Relaxed structures: KFe2As2

Films of KFe2As2 with (101) faces were cut to different thicknesses. Each has the bulk's composition, and bare surfaces. Indices refer to the conventional cell of the ordered crystal (I4/mmm). The in-plane lattice was held at the bulk's, and all atoms relaxed.

KFe2As2 (I4/mmm), spin-polarized, relaxed in PBE (VASP):
{"group": "I4/mmm", "cell": {"a": 3.731, "c": 14.285}, "sites": [["As", "4e", 0, 0, 0.3491], ["Fe", "4d", 0, 0.5, 0.25], ["K", "2a", 0, 0, 0]]}

The (101) surface of KFe2As2 (I4/mmm), 3.6 Å film, spin-polarized, relaxed in PBE (VASP):
5
Lattice="3.7314 0 0 -1.8657 7.3824 0 0 0 15.5211" pbc="T T F"
As 1.866 1.554 6.438
Fe 0 2.829 7.006
K 1.866 6.439 7.761
Fe 1.866 2.667 8.515
As 0 3.942 9.083

The (101) surface of KFe2As2 (I4/mmm), 7.2 Å film, spin-polarized, relaxed in PBE (VASP):
10
Lattice="3.7314 0 0 -1.8657 7.3824 0 0 0 19.1313" pbc="T T F"
As 1.866 1.592 6.43
Fe 0 2.753 7.089
K 1.866 6.444 7.548
Fe 1.866 2.52 8.668
As 0 3.94 9.109
As 1.866 0.613 10.023
Fe 0 2.034 10.463
K 1.866 5.491 11.584
Fe 1.866 1.8 12.042
As 0 2.961 12.701
